Computed properties of Sc8CoIr (P-1)

This crystal was modelled from Sc4Co (I4/m) by replacing 50% of the Co by Ir in an ordered pattern.

Method
Structure relaxed by r2SCAN in a DFT program. Relaxed separately: the hybrid HSE06, PBEsol and the machine-learned potential PET-OMat-S.

Computing times, on virtual CPUs of a shared AMD EPYC server
Method | k-points | One run
r2SCAN | 6×6×5 | 2.4 min on 1 CPU
PBEsol | 6×6×5 | 87 s on 1 CPU
r2SCAN+rVV10 | 6×6×5 | 92 s on 1 CPU
HSE06 | 6×6×5 | 81 s on 8 CPUs
PET-OMat-S | n/a | under 1 s on 1 CPU
One run is the wall time to compute the 10-atom cell from scratch, at fixed geometry with those k-points, plus any analysis of its bands, orbitals and charges, which differs between methods.

The properties listed below are for a state with no moment on Co. HSE06 tends to make a metal's bands too wide and its moments too large, so a GGA is often nearer to measurement. The density of states is a broadened average over interpolated bands, and can be 20% or more from the value at the Fermi level itself.

Structure
Triclinic, P-1 (No. 2), with a = 5.935 Å, b = 5.939 Å, c = 6.540 Å, α = 74.0°, β = 74.0°, γ = 85.7°
Sc 2i (0.182, 0.340, 0.122), 2i (0.180, 0.338, 0.617), 2i (0.663, 0.181, 0.292), 2i (0.340, 0.821, 0.213)
Ir 1a (0, 0, 0)
Co 1b (0, 0, 1/2)

Properties
Formation energy (eV/atom): r2SCAN gives −0.301, HSE06 gives −0.294, PBEsol gives −0.292, PET-OMat-S gives −0.292
Volume per atom (Å³): r2SCAN gives 21.31, HSE06 gives 21.35, PBEsol gives 20.43, PET-OMat-S gives 21.33
Bulk modulus (GPa): PBEsol gives 68
Density of states within 0.4 eV of E_F (states/eV per atom): r2SCAN gives 1.05, HSE06 gives 0.76, PBEsol gives 1.15
Shear modulus (GPa): PBEsol gives 28
Debye temperature from elasticity (K): PBEsol gives 287

It has no band gap in r2SCAN, and the states at the Fermi level are mainly Sc d. It has none in HSE06 either.

Stability
At 0 K, r2SCAN finds no imaginary vibration at the zone centre, though PET-OMat-S finds almost no stiffness against one strain.